Relaxed structures: Pb4Sn2SeTe5

In Pb4Sn2SeTe5, one Sn atom in 6 (next to 3 Se and 3 Te) was replaced by In or Sb. All runs used one cell of 36 atoms, in which the atoms and the lattice relaxed.

Pb4Sn2SeTe5 (P3m1), relaxed in LDA (CP2K):
{"group": "P3m1", "cell": {"a": 4.426, "c": 21.819}, "sites": [["Pb", "1a", 0, 0, 0.7579], ["Pb", "1b", "1/3", "2/3", 0.075], ["Pb", "1b", "1/3", "2/3", 0.5854], ["Pb", "1c", "2/3", "1/3", 0.4132], ["Se", "1b", "1/3", "2/3", 0.8404], ["Sn", "1a", 0, 0, 0.2447], ["Sn", "1c", "2/3", "1/3", 0.9058], ["Te", "1a", 0, 0, 0.5052], ["Te", "1a", 0, 0, 0.9944], ["Te", "1b", "1/3", "2/3", 0.3327], ["Te", "1c", "2/3", "1/3", 0.1678], ["Te", "1c", "2/3", "1/3", 0.6775]]}

In substituting for Sn (next to 3 Se and 3 Te) in Pb4Sn2SeTe5 (P3m1), 1 in 6, spin-polarized, relaxed in PBEsol (our DFT code):
{"group": "P31m", "cell": {"a": 7.749, "c": 21.96}, "sites": [["In", "1a", 0, 0, 0.9085], ["Pb", "1a", 0, 0, 0.4152], ["Pb", "2b", "1/3", "2/3", 0.4157], ["Pb", "3c", 0, 0.3332, 0.5891], ["Pb", "3c", 0, 0.3364, 0.0771], ["Pb", "3c", 0, 0.665, 0.7628], ["Se", "3c", 0, 0.3319, 0.838], ["Sn", "2b", "1/3", "2/3", 0.9091], ["Sn", "3c", 0, 0.6678, 0.2464], ["Te", "1a", 0, 0, 0.1653], ["Te", "1a", 0, 0, 0.6749], ["Te", "2b", "1/3", "2/3", 0.1656], ["Te", "2b", "1/3", "2/3", 0.6752], ["Te", "3c", 0, 0.3338, 0.3283], ["Te", "3c", 0, 0.6673, 0.502], ["Te", "3c", 0, 0.6675, 0.9911]]}

In substituting for Sn (next to 3 Se and 3 Te) in Pb4Sn2SeTe5 (P3m1), 1 in 6, spin-polarized, relaxed in r2SCAN+rVV10 (our DFT code):
{"group": "P31m", "cell": {"a": 7.803, "c": 22.11}, "sites": [["In", "1a", 0, 0, 0.9088], ["Pb", "1a", 0, 0, 0.4158], ["Pb", "2b", "1/3", "2/3", 0.4163], ["Pb", "3c", 0, 0.3334, 0.5897], ["Pb", "3c", 0, 0.3362, 0.0779], ["Pb", "3c", 0, 0.6652, 0.7633], ["Se", "3c", 0, 0.3284, 0.8374], ["Sn", "2b", "1/3", "2/3", 0.9101], ["Sn", "3c", 0, 0.6679, 0.2469], ["Te", "1a", 0, 0, 0.1646], ["Te", "1a", 0, 0, 0.6751], ["Te", "2b", "1/3", "2/3", 0.1648], ["Te", "2b", "1/3", "2/3", 0.6745], ["Te", "3c", 0, 0.3337, 0.3278], ["Te", "3c", 0, 0.6669, 0.5015], ["Te", "3c", 0, 0.6675, 0.9903]]}

In substituting for Sn (next to 3 Se and 3 Te) in Pb4Sn2SeTe5 (P3m1), 1 in 6, spin-polarized, relaxed in LDA (CP2K) (doubtful):
{"group": "P31m", "cell": {"a": 7.656, "c": 21.712}, "sites": [["In", "1a", 0, 0, 0.9068], ["Pb", "1a", 0, 0, 0.4154], ["Pb", "2b", "1/3", "2/3", 0.4157], ["Pb", "3c", 0, 0.3329, 0.5883], ["Pb", "3c", 0, 0.338, 0.0759], ["Pb", "3c", 0, 0.6642, 0.761], ["Se", "3c", 0, 0.3344, 0.8375], ["Sn", "2b", "1/3", "2/3", 0.9076], ["Sn", "3c", 0, 0.6682, 0.246], ["Te", "1a", 0, 0, 0.1659], ["Te", "1a", 0, 0, 0.6749], ["Te", "2b", "1/3", "2/3", 0.1661], ["Te", "2b", "1/3", "2/3", 0.6758], ["Te", "3c", 0, 0.3335, 0.3308], ["Te", "3c", 0, 0.6676, 0.5034], ["Te", "3c", 0, 0.6678, 0.9925]]}

Sb substituting for Sn (next to 3 Se and 3 Te) in Pb4Sn2SeTe5 (P3m1), 1 in 6, relaxed in r2SCAN (VASP) (doubtful):
{"group": "P31m", "cell": {"a": 7.84, "c": 22.5}, "sites": [["Pb", "1a", 0, 0, 0.5818], ["Pb", "2b", "1/3", "2/3", 0.5806], ["Pb", "3c", 0, 0.3331, 0.236], ["Pb", "3c", 0, 0.6657, 0.9183], ["Pb", "3c", 0, 0.6663, 0.4083], ["Sb", "1a", 0, 0, 0.0866], ["Se", "3c", 0, 0.6715, 0.164], ["Sn", "2b", "1/3", "2/3", 0.0907], ["Sn", "3c", 0, 0.3327, 0.7502], ["Te", "1a", 0, 0, 0.3266], ["Te", "1a", 0, 0, 0.8382], ["Te", "2b", "1/3", "2/3", 0.3266], ["Te", "2b", "1/3", "2/3", 0.838], ["Te", "3c", 0, 0.3252, 0.0136], ["Te", "3c", 0, 0.3331, 0.5001], ["Te", "3c", 0, 0.6672, 0.6744]]}

Sb substituting for Sn (next to 3 Se and 3 Te) in Pb4Sn2SeTe5 (P3m1), 1 in 6, relaxed in PBEsol (our DFT code):
{"group": "P31m", "cell": {"a": 7.722, "c": 22.155}, "sites": [["Pb", "1a", 0, 0, 0.4161], ["Pb", "2b", "1/3", "2/3", 0.4164], ["Pb", "3c", 0, 0.3344, 0.7618], ["Pb", "3c", 0, 0.6663, 0.0797], ["Pb", "3c", 0, 0.6668, 0.5889], ["Sb", "1a", 0, 0, 0.9107], ["Se", "3c", 0, 0.6757, 0.839], ["Sn", "2b", "1/3", "2/3", 0.9087], ["Sn", "3c", 0, 0.3335, 0.2478], ["Te", "1a", 0, 0, 0.1639], ["Te", "1a", 0, 0, 0.6759], ["Te", "2b", "1/3", "2/3", 0.1643], ["Te", "2b", "1/3", "2/3", 0.6751], ["Te", "3c", 0, 0.3269, 0.9888], ["Te", "3c", 0, 0.3332, 0.5015], ["Te", "3c", 0, 0.6669, 0.3274]]}

Sb substituting for Sn (next to 3 Se and 3 Te) in Pb4Sn2SeTe5 (P3m1), 1 in 6, relaxed in r2SCAN+rVV10 (our DFT code):
{"group": "P31m", "cell": {"a": 7.79, "c": 22.252}, "sites": [["Pb", "1a", 0, 0, 0.583], ["Pb", "2b", "1/3", "2/3", 0.5825], ["Pb", "3c", 0, 0.3337, 0.2372], ["Pb", "3c", 0, 0.6656, 0.9197], ["Pb", "3c", 0, 0.6666, 0.4099], ["Sb", "1a", 0, 0, 0.088], ["Se", "3c", 0, 0.6732, 0.1623], ["Sn", "2b", "1/3", "2/3", 0.0911], ["Sn", "3c", 0, 0.3329, 0.7515], ["Te", "1a", 0, 0, 0.3251], ["Te", "1a", 0, 0, 0.8371], ["Te", "2b", "1/3", "2/3", 0.3254], ["Te", "2b", "1/3", "2/3", 0.8368], ["Te", "3c", 0, 0.3265, 0.0121], ["Te", "3c", 0, 0.3333, 0.4991], ["Te", "3c", 0, 0.6671, 0.6733]]}

Sb substituting for Sn (next to 3 Se and 3 Te) in Pb4Sn2SeTe5 (P3m1), 1 in 6, relaxed in LDA (CP2K):
{"group": "P31m", "cell": {"a": 7.636, "c": 21.933}, "sites": [["Pb", "1a", 0, 0, 0.418], ["Pb", "2b", "1/3", "2/3", 0.4188], ["Pb", "3c", 0, 0.3333, 0.7616], ["Pb", "3c", 0, 0.6661, 0.59], ["Pb", "3c", 0, 0.6666, 0.0809], ["Sb", "1a", 0, 0, 0.9108], ["Se", "3c", 0, 0.6729, 0.8358], ["Sn", "2b", "1/3", "2/3", 0.9087], ["Sn", "3c", 0, 0.3333, 0.2495], ["Te", "1a", 0, 0, 0.1628], ["Te", "1a", 0, 0, 0.6739], ["Te", "2b", "1/3", "2/3", 0.1628], ["Te", "2b", "1/3", "2/3", 0.6737], ["Te", "3c", 0, 0.3288, 0.9885], ["Te", "3c", 0, 0.3329, 0.5011], ["Te", "3c", 0, 0.6669, 0.328]]}
